Relaxed structures: CaCoS2O8

One point defect at a time was put into CaCoS2O8: O vacancy (site 1 of 3); S vacancy; Cu interstitial. The perfect cell has 36 atoms. Its lattice was held, and the atoms relaxed.

A neutral O vacancy (site 1 of 3) in CaCoS2O8 (C2/m), 36-atom cell, spin-polarized, relaxed in r2SCAN:
35
Lattice="-7.9877 0 0.0442 3.6621 -2.6191 7.0408 -0.3318 5.2382 7.0629" pbc="T T T"
O -2.257 -0.003 0.608
S -2.992 -0.018 1.879
O -3.869 1.2 1.919
O -7.854 1.371 2.07
O -2.136 -0.015 3.06
Co -0.17 -0.021 3.545
Co -4.128 2.587 3.567
O -2.167 2.624 3.974
O -4.527 1.218 5.049
O -0.384 1.398 5.046
O -0.403 -1.396 5.068
O -4.557 -1.218 5.073
S -5.492 0.013 5.078
S -1.3 2.593 5.149
O -0.474 3.832 5.185
O -2.021 2.46 6.422
O 1.97 0.041 6.455
Ca -4.331 -2.487 7.055
Ca -0.327 0.033 7.067
Ca -4.336 2.451 7.066
O -2.65 -0.006 7.765
O -6.597 2.642 7.759
S 0.676 2.657 8.996
O -0.191 3.883 9.021
O -4.185 3.997 8.961
S -3.33 -0.02 9.068
O -4.2 1.192 9.133
O -0.184 1.433 9.053
O -2.436 -0.057 10.219
O 1.541 2.7 10.174
Co -4.477 2.671 10.641
O -2.506 2.61 11.046
O -0.8 1.402 12.247
S -1.638 2.633 12.222
O -2.365 2.743 13.492

A neutral O vacancy (site 1 of 3) in CaCoS2O8 (C2/m), 36-atom cell, spin-polarized, relaxed in PBEsol:
35
Lattice="-7.995 0 0.0458 3.6637 -2.6206 6.9942 -0.3338 5.2412 7.0171" pbc="T T T"
O -2.245 -0.003 0.599
S -2.975 -0.018 1.883
O -3.86 1.207 1.92
O -7.838 1.361 2.065
O -2.113 -0.014 3.067
Co -0.149 -0.016 3.526
Co -4.138 2.584 3.547
O -2.197 2.614 3.923
O -0.418 -1.39 5.029
O -4.572 -1.226 5.037
S -5.517 0.012 5.031
O -4.547 1.228 5.021
O -0.407 1.389 5.02
S -1.327 2.593 5.11
O 1.94 0.033 6.407
O -2.054 2.475 6.389
Ca -4.343 -2.498 7.008
Ca -0.322 0.016 7.024
Ca -4.343 2.479 7.019
O -2.621 -0.014 7.706
O -6.583 2.652 7.702
S 0.694 2.656 8.944
O -4.179 3.993 8.916
S -3.312 -0.018 9.009
O -0.176 1.428 8.988
O -0.17 3.896 8.98
O -4.191 1.199 9.06
O 1.561 2.68 10.134
O -2.422 -0.04 10.178
Co -4.489 2.672 10.572
O -2.54 2.623 10.946
O 3.168 1.219 12.133
S -1.666 2.639 12.13
O -0.825 1.398 12.151
O -2.394 2.743 13.408

A neutral Cu interstitial in CaCoS2O8 (C2/m), 36-atom cell, spin-polarized, relaxed in r2SCAN:
37
Lattice="-7.9877 0 0.0442 3.6621 -2.6191 7.0408 -0.3318 5.2382 7.0629" pbc="T T T"
S -3.018 -0.007 1.9
O -3.692 1.311 1.875
O -2.075 -0.053 3.038
Co -0.087 0.088 3.454
O -6.159 -0.048 4.037
O -2.227 2.534 4.013
O -4.302 -1.104 5.144
Cu -2.512 -0.073 5.08
O -0.34 1.488 5.07
S -5.353 -0.01 5.236
S -1.338 2.605 5.169
O -0.746 -1.28 5.333
O -4.606 1.286 5.321
O 1.913 -0.261 6.44
O -2.04 2.426 6.457
Ca 3.612 -2.524 7.046
Ca -4.349 2.884 7.119
Ca -0.228 0.295 7.161
O -2.523 -0.177 7.65
O 1.361 2.327 7.713
O -2.662 4.987 7.684
S -3.292 0.003 8.904
O -3.999 1.313 8.858
O 0.003 3.936 8.906
O -4.303 -1.096 8.957
S 0.67 2.606 8.993
O -0.377 1.552 9.131
O -4.351 4.147 9.137
O -2.471 -0.071 10.109
O 1.55 2.571 10.15
Co -0.534 0.058 10.615
Co -4.477 2.562 10.599
O -2.528 2.541 11.099
O 3.045 1.285 12.227
O -0.599 1.569 12.159
S -1.683 2.578 12.288
O -2.404 2.278 13.541

A neutral Cu interstitial in CaCoS2O8 (C2/m), 36-atom cell, spin-polarized, relaxed in PBEsol:
37
Lattice="-7.995 0 0.0458 3.6637 -2.6206 6.9942 -0.3338 5.2412 7.0171" pbc="T T T"
O -2.311 -0.218 0.605
S -3.006 0.006 1.89
O -3.715 1.315 1.872
O -2.051 -0.02 3.037
Co -0.083 0.105 3.42
O -6.181 -0.043 3.991
O -2.26 2.564 3.958
Cu -2.526 -0.21 5.011
O -0.396 1.453 5.025
O -4.322 -1.099 5.132
S -1.365 2.611 5.119
S -5.378 0.014 5.204
O -0.743 -1.291 5.306
O -4.622 1.314 5.272
O 1.886 -0.219 6.412
O -2.055 2.474 6.424
Ca 3.619 -2.564 6.991
Ca -0.244 0.304 7.119
Ca -4.355 2.871 7.078
O -2.502 -0.143 7.59
O -6.632 2.347 7.701
S -3.281 0.006 8.849
O -4.018 1.311 8.815
O -4.278 -1.121 8.884
O -0.009 3.944 8.873
S 0.683 2.614 8.952
O -0.358 1.54 9.094
O -4.319 4.131 9.085
O -2.464 -0.067 10.067
O 1.579 2.593 10.108
Co -0.543 0.051 10.548
Co -4.472 2.558 10.535
O -2.536 2.531 11.006
O 3.073 1.273 12.114
O -0.607 1.548 12.084
S -1.695 2.565 12.212
O -2.423 2.262 13.47
